Relaxed structures: Ca2GeS4

One point defect at a time was put into Ca2GeS4: S vacancy (site 1 of 4); Ca vacancy (site 1 of 2). The perfect cell has 28 atoms. Its lattice was held, and the atoms relaxed.

A neutral S vacancy (site 1 of 4) in Ca2GeS4 (P21), 28-atom cell, relaxed in HSE06:
27
Lattice="4.2616 0 7.3495 -6.5623 6.7626 0.0006 -6.5623 -6.7626 0.0006" pbc="T T T"
Ca -5.17 0.213 0.31
Ca -11.693 -0.007 0.394
S -4.051 2.873 0.586
S -3.889 -4.038 0.738
Ge -2.065 -0.209 1.402
Ge -8.449 -0.75 1.473
S -7.321 1.231 1.836
S -0.875 1.623 1.819
S -7.146 4.977 1.926
S -3.84 -0.593 2.683
S -10.358 -0.538 2.75
Ca -2.632 -3.29 3.246
Ca -2.831 3.592 3.206
Ca 0.392 0.118 4.098
Ca -6.071 0.32 4.258
S -5.098 -3.978 4.542
S -5.131 2.961 4.69
S -8.027 -1.746 5.34
S -1.781 1.639 5.358
S -8.303 1.65 5.495
S -1.561 -1.774 5.685
Ge -0.287 3.224 5.804
Ge -0.29 -3.535 6.063
S -4.916 -0.659 6.655
S 1.669 -0.594 6.663
Ca -3.725 -3.377 6.915
Ca -3.577 3.253 7.046

A neutral S vacancy (site 1 of 4) in Ca2GeS4 (P21), 28-atom cell, relaxed in PBEsol:
27
Lattice="4.1917 0 7.2377 -6.4729 6.6508 0.0112 -6.4729 -6.6508 0.0112" pbc="T T T"
Ca -5.114 0.195 0.328
Ca -11.534 -0.014 0.427
S -3.985 2.811 0.623
S -3.833 -3.991 0.76
Ge -2.027 -0.192 1.391
Ge -8.303 -0.728 1.48
S -7.208 1.286 1.825
S -0.815 1.636 1.808
S -7.002 4.881 1.916
S -3.791 -0.594 2.69
S -10.196 -0.505 2.775
Ca -2.559 -3.279 3.201
Ca -2.775 3.503 3.165
Ca 0.359 0.086 4.043
Ca -6.015 0.305 4.2
S -5.036 -3.918 4.442
S -5.085 2.934 4.578
S -7.97 -1.683 5.282
S -1.806 1.589 5.276
S -8.24 1.591 5.426
S -1.597 -1.711 5.582
Ge -0.297 3.176 5.721
Ge -0.312 -3.469 5.977
S -4.859 -0.655 6.548
S 1.631 -0.613 6.537
Ca -3.684 -3.332 6.805
Ca -3.542 3.233 6.925

A neutral S vacancy (site 1 of 4) in Ca2GeS4 (P21), 28-atom cell, relaxed in r2SCAN:
27
Lattice="4.2428 0 7.3265 -6.5377 6.7472 0.0031 -6.5377 -6.7472 0.0031" pbc="T T T"
Ca -5.161 0.201 0.32
Ca -11.652 -0.009 0.408
S -4.042 2.869 0.597
S -3.886 -4.014 0.741
Ge -2.047 -0.203 1.403
Ge -8.394 -0.736 1.483
S -7.287 1.266 1.842
S -0.852 1.631 1.818
S -7.102 4.962 1.922
S -3.818 -0.585 2.694
S -10.301 -0.525 2.766
Ca -2.606 -3.317 3.231
Ca -2.818 3.566 3.193
Ca 0.386 0.1 4.09
Ca -6.055 0.299 4.246
S -5.091 -3.955 4.513
S -5.126 2.957 4.654
S -8.018 -1.747 5.338
S -1.795 1.615 5.341
S -8.293 1.624 5.482
S -1.568 -1.771 5.653
Ge -0.301 3.202 5.787
Ge -0.304 -3.539 6.035
S -4.885 -0.635 6.64
S 1.669 -0.575 6.635
Ca -3.714 -3.365 6.888
Ca -3.565 3.262 7.013

A neutral S vacancy (site 1 of 4) in Ca2GeS4 (P21), 28-atom cell, relaxed in r2SCAN+D3(BJ):
27
Lattice="4.2125 0 7.2673 -6.4932 6.6823 0.0043 -6.4932 -6.6823 0.0043" pbc="T T T"
Ca -5.131 0.183 0.326
Ca -11.573 -0.011 0.417
S -4.018 2.841 0.609
S -3.876 -3.964 0.745
Ge -2.025 -0.196 1.397
Ge -8.321 -0.724 1.48
S -7.231 1.28 1.831
S -0.827 1.632 1.809
S -7.033 4.908 1.909
S -3.785 -0.582 2.691
S -10.213 -0.505 2.767
Ca -2.575 -3.312 3.203
Ca -2.785 3.514 3.167
Ca 0.38 0.084 4.06
Ca -6.024 0.276 4.208
S -5.066 -3.906 4.457
S -5.103 2.933 4.591
S -7.982 -1.721 5.306
S -1.8 1.586 5.296
S -8.258 1.592 5.439
S -1.571 -1.744 5.591
Ge -0.306 3.168 5.743
Ge -0.312 -3.508 5.978
S -4.842 -0.618 6.584
S 1.666 -0.567 6.572
Ca -3.688 -3.329 6.83
Ca -3.549 3.244 6.944

A neutral Ca vacancy (site 1 of 2) in Ca2GeS4 (P21), 28-atom cell, relaxed in HSE06:
27
Lattice="4.2616 0 7.3495 -6.5623 6.7626 0.0006 -6.5623 -6.7626 0.0006" pbc="T T T"
Ca -5.214 -0.095 0.338
S -4.181 -3.779 0.604
S -3.835 2.521 0.69
Ge -1.99 -0.294 1.43
Ge -8.728 -0.42 1.459
S -7.525 1.417 1.557
S -7.143 -1.906 1.848
S -0.815 1.466 1.991
S -7.233 4.791 1.962
S -3.82 -0.464 2.725
S -10.213 -0.801 2.963
Ca -2.723 3.312 3.075
Ca -2.855 -3.144 3.214
Ca -6.262 0.395 3.92
Ca 0.431 -0.041 3.963
S -5.171 2.947 4.565
S -5.089 -4.06 4.663
S -8.371 1.708 5.165
S -1.581 -1.663 5.451
S -1.917 2.155 5.503
Ge -0.388 -3.508 5.839
Ge -0.111 3.232 6.058
S -6.955 -1.273 6.249
S -4.97 -0.816 6.562
S 1.735 -0.568 6.656
Ca -3.448 -3.808 7.032
Ca -3.905 3.465 7.031

A neutral Ca vacancy (site 1 of 2) in Ca2GeS4 (P21), 28-atom cell, relaxed in PBEsol:
27
Lattice="4.1917 0 7.2377 -6.4729 6.6508 0.0112 -6.4729 -6.6508 0.0112" pbc="T T T"
Ca -5.147 -0.099 0.354
S -4.096 -3.71 0.652
S -3.787 2.462 0.705
Ge -1.924 -0.257 1.367
Ge -8.634 -0.381 1.507
S -7.424 1.466 1.594
S -7.008 -1.856 1.858
S -0.716 1.503 1.889
S -7.061 4.721 1.922
S -3.721 -0.41 2.724
Ca -2.651 3.213 3.044
Ca -2.754 -3.124 3.141
S -10.054 -0.793 3.078
Ca 0.363 -0.009 3.927
Ca -6.182 0.344 3.884
S -5.043 -3.95 4.533
S -5.117 2.901 4.466
S -8.303 1.614 5.137
S -1.642 -1.643 5.378
S -1.906 1.947 5.409
Ge -0.405 -3.475 5.773
Ge -0.156 3.151 5.952
S -6.974 -1.238 6.174
S -4.971 -0.81 6.484
S 1.684 -0.575 6.489
Ca -3.443 -3.637 6.886
Ca -3.843 3.4 6.902

A neutral Ca vacancy (site 1 of 2) in Ca2GeS4 (P21), 28-atom cell, relaxed in r2SCAN:
27
Lattice="4.2428 0 7.3265 -6.5377 6.7472 0.0031 -6.5377 -6.7472 0.0031" pbc="T T T"
Ca -5.195 -0.091 0.344
S -4.15 -3.767 0.619
S -3.834 2.525 0.694
Ge -1.954 -0.288 1.408
Ge -8.705 -0.404 1.486
S -7.5 1.436 1.575
S -7.11 -1.891 1.858
S -0.774 1.477 1.947
S -7.171 4.784 1.947
S -3.776 -0.445 2.728
S -10.174 -0.792 3.004
Ca -2.706 3.283 3.068
Ca -2.815 -3.161 3.187
Ca -6.232 0.365 3.924
Ca 0.403 -0.023 3.968
S -5.162 2.941 4.538
S -5.083 -4.017 4.621
S -8.352 1.672 5.174
S -1.604 -1.678 5.446
S -1.905 2.074 5.476
Ge -0.395 -3.523 5.831
Ge -0.128 3.211 6.031
S -6.986 -1.275 6.237
S -4.999 -0.792 6.549
S 1.733 -0.563 6.612
Ca -3.447 -3.747 6.992
Ca -3.877 3.456 6.994

A neutral Ca vacancy (site 1 of 2) in Ca2GeS4 (P21), 28-atom cell, relaxed in r2SCAN+D3(BJ):
27
Lattice="4.2125 0 7.2673 -6.4932 6.6823 0.0043 -6.4932 -6.6823 0.0043" pbc="T T T"
Ca -5.157 -0.094 0.35
S -4.112 -3.735 0.632
S -3.819 2.5 0.701
Ge -1.917 -0.275 1.381
Ge -8.654 -0.385 1.491
S -7.445 1.447 1.578
S -7.05 -1.864 1.859
S -0.73 1.484 1.899
S -7.085 4.739 1.922
S -3.72 -0.424 2.722
S -10.105 -0.783 3.017
Ca -2.768 -3.152 3.148
Ca -2.675 3.233 3.051
Ca 0.38 -0.005 3.947
Ca -6.188 0.329 3.898
S -5.136 2.906 4.484
S -5.068 -3.939 4.552
S -8.313 1.625 5.147
S -1.618 -1.669 5.407
S -1.89 1.989 5.428
Ge -0.4 -3.506 5.79
Ge -0.147 3.177 5.982
S -6.987 -1.254 6.21
S -4.994 -0.777 6.502
S 1.728 -0.554 6.531
Ca -3.441 -3.672 6.915
Ca -3.841 3.421 6.922
